Relaxed structures: BaAu3Si

Films of BaAu3Si with (11-20) faces were cut to different thicknesses. Each has the bulk's composition, and bare surfaces. Indices refer to the conventional cell of the ordered crystal (R3m). The in-plane lattice was held at the bulk's, and all atoms relaxed.

BaAu3Si (R3m), relaxed in PBEsol:
{"group": "R3m", "cell": {"a": 6.767, "c": 8.54}, "sites": [["Au", "9b", 0.053, 0.5265, 0.025], ["Ba", "3a", 0, 0, 0.9999], ["Si", "3a", 0, 0, 0.5939]]}

The (11-20) surface of BaAu3Si (R3m), 6.8 Å film, relaxed in r2SCAN (doubtful: the cells may differ in a second way, such as a distortion that only some of them made, so their differences needn't come from the stated change):
10
Lattice="7.0242 -0.051 0 -0.1848 4.885 0 0 0 19.2192" pbc="T T F"
Au 5.454 2.521 6.371
Ba 3.762 0.084 7.681
Si -0.065 1.836 8.125
Au 0.209 4.365 8.079
Au 1.93 2.497 9.331
Au 5.442 2.472 9.888
Si 3.447 1.81 11.095
Au 3.721 4.339 11.14
Ba 0.25 0.109 11.538
Au 1.942 2.547 12.848

The (11-20) surface of BaAu3Si (R3m), 6.8 Å film, relaxed in PBEsol (doubtful: the cells may differ in a second way, such as a distortion that only some of them made, so their differences needn't come from the stated change):
10
Lattice="6.905 0.0069 0 -0.1417 4.8319 0 0 0 19.2192" pbc="T T F"
Au 5.356 2.559 6.418
Ba 3.689 0.145 7.736
Si -0.012 1.784 8.111
Au 0.226 4.279 8.059
Au 1.932 2.509 9.362
Au 5.385 2.513 9.857
Si 3.441 1.787 11.108
Au 3.679 4.283 11.16
Ba 0.237 0.141 11.483
Au 1.904 2.555 12.801

The (11-20) surface of BaAu3Si (R3m), 10.1 Å film, relaxed in r2SCAN (doubtful: the cells may differ in a second way, such as a distortion that only some of them made, so their differences needn't come from the stated change):
15
Lattice="7.0242 -0.051 0 -0.1848 4.885 0 0 0 22.5995" pbc="T T F"
Au 5.606 2.532 6.311
Ba 3.89 0.061 7.685
Au 0.304 4.466 7.992
Si -0.048 1.952 8.208
Au 1.961 2.559 9.427
Au 5.202 2.38 9.793
Ba 0.221 0.032 11.3
Si 3.28 1.682 11.3
Au 3.568 4.243 11.3
Au 5.202 2.38 12.806
Au 1.961 2.559 13.173
Si -0.048 1.952 14.392
Au 0.304 4.466 14.607
Ba 3.89 0.061 14.914
Au 5.606 2.532 16.289

The (11-20) surface of BaAu3Si (R3m), 10.1 Å film, relaxed in PBEsol (doubtful: the cells may differ in a second way, such as a distortion that only some of them made, so their differences needn't come from the stated change):
15
Lattice="6.905 0.0069 0 -0.1417 4.8319 0 0 0 22.5995" pbc="T T F"
Au 5.533 2.586 6.381
Ba 3.795 0.143 7.749
Au 0.316 4.359 7.987
Si -0.013 1.867 8.237
Au 1.967 2.573 9.431
Au 5.142 2.423 9.803
Ba 0.221 0.044 11.3
Si 3.232 1.678 11.3
Au 3.545 4.214 11.3
Au 5.142 2.423 12.797
Au 1.967 2.573 13.169
Si -0.013 1.867 14.362
Au 0.316 4.359 14.612
Ba 3.795 0.143 14.85
Au 5.533 2.586 16.219

The (11-20) surface of BaAu3Si (R3m), 13.5 Å film, relaxed in r2SCAN (doubtful: the cells may differ in a second way, such as a distortion that only some of them made, so their differences needn't come from the stated change):
20
Lattice="7.0242 -0.051 0 -0.1848 4.885 0 0 0 25.9797" pbc="T T F"
Au 5.684 2.558 6.313
Ba 3.962 0.072 7.661
Au 0.352 4.519 8.009
Si -0.034 2.002 8.262
Au 2.014 2.58 9.43
Au 5.199 2.362 9.833
Au 3.61 4.307 11.207
Ba 0.268 0.002 11.3
Si 3.265 1.752 11.393
Au 5.286 2.401 12.788
Au 1.774 2.426 13.191
Si 6.777 1.726 14.587
Ba 3.78 -0.023 14.68
Au 0.098 4.332 14.772
Au 1.687 2.387 16.147
Au 5.526 2.554 16.55
Si 3.479 1.977 17.718
Au 3.864 4.494 17.971
Ba 0.45 0.098 18.319
Au 2.172 2.584 19.667

The (11-20) surface of BaAu3Si (R3m), 13.5 Å film, relaxed in PBEsol (doubtful: the cells may differ in a second way, such as a distortion that only some of them made, so their differences needn't come from the stated change):
20
Lattice="6.905 0.0069 0 -0.1417 4.8319 0 0 0 25.9797" pbc="T T F"
Au 5.625 2.604 6.375
Ba 3.883 0.14 7.726
Au 0.382 4.42 8.027
Si 0 1.929 8.297
Au 2.034 2.58 9.436
Au 5.12 2.397 9.84
Au 3.567 4.266 11.249
Ba 0.251 0.028 11.304
Si 3.217 1.736 11.414
Au 5.21 2.46 12.789
Au 1.757 2.456 13.19
Si 6.67 1.739 14.566
Ba 3.703 0.032 14.676
Au 0.115 4.262 14.73
Au 1.668 2.393 16.139
Au 5.486 2.583 16.544
Si 3.453 1.933 17.682
Au 3.834 4.424 17.953
Ba 0.43 0.136 18.254
Au 2.173 2.601 19.605

The (11-20) surface of BaAu3Si (R3m), 16.9 Å film, relaxed in r2SCAN (doubtful: the cells may differ in a second way, such as a distortion that only some of them made, so their differences needn't come from the stated change):
25
Lattice="7.0242 -0.051 0 -0.1848 4.885 0 0 0 29.36" pbc="T T F"
Au 5.177 2.576 6.588
Ba 3.353 0.041 7.46
Au -0.094 4.758 7.688
Si 0.218 2.288 8.209
Au 5.1 2.451 9.449
Au 2.125 2.424 9.696
Ba -0.05 4.859 11.086
Au 3.501 4.365 11.213
Si 3.994 1.827 11.546
Au 1.929 2.447 12.782
Au 5.7 2.254 13.186
Si 0.646 1.602 14.68
Au 0.242 4.151 14.68
Ba 3.64 4.759 14.68
Au 5.7 2.254 16.174
Au 1.929 2.447 16.578
Si 3.994 1.827 17.814
Au 3.501 4.365 18.147
Ba -0.05 4.859 18.274
Au 2.125 2.424 19.664
Au 5.1 2.451 19.911
Si 0.218 2.288 21.152
Au -0.094 4.758 21.672
Ba 3.353 0.041 21.9
Au 5.177 2.576 22.772

The (11-20) surface of BaAu3Si (R3m), 16.9 Å film, relaxed in PBEsol (doubtful: the cells may differ in a second way, such as a distortion that only some of them made, so their differences needn't come from the stated change):
25
Lattice="6.905 0.0069 0 -0.1417 4.8319 0 0 0 29.36" pbc="T T F"
Au 5.175 2.463 6.655
Ba 3.268 0.011 7.563
Au 6.727 4.671 7.766
Si 0.241 2.217 8.269
Au 5.021 2.53 9.483
Au 2.127 2.393 9.747
Ba -0.022 4.829 11.125
Au 3.468 4.373 11.22
Si 3.972 1.859 11.584
Au 1.898 2.496 12.758
Au 5.655 2.331 13.207
Si 0.706 1.626 14.68
Au 0.294 4.148 14.68
Ba 3.638 4.78 14.68
Au 5.655 2.331 16.153
Au 1.898 2.496 16.602
Si 3.972 1.859 17.776
Au 3.468 4.373 18.14
Ba -0.022 4.829 18.235
Au 2.127 2.393 19.613
Au 5.021 2.53 19.877
Si 0.241 2.217 21.091
Au 6.727 4.671 21.594
Ba 3.268 0.011 21.797
Au 5.175 2.463 22.705
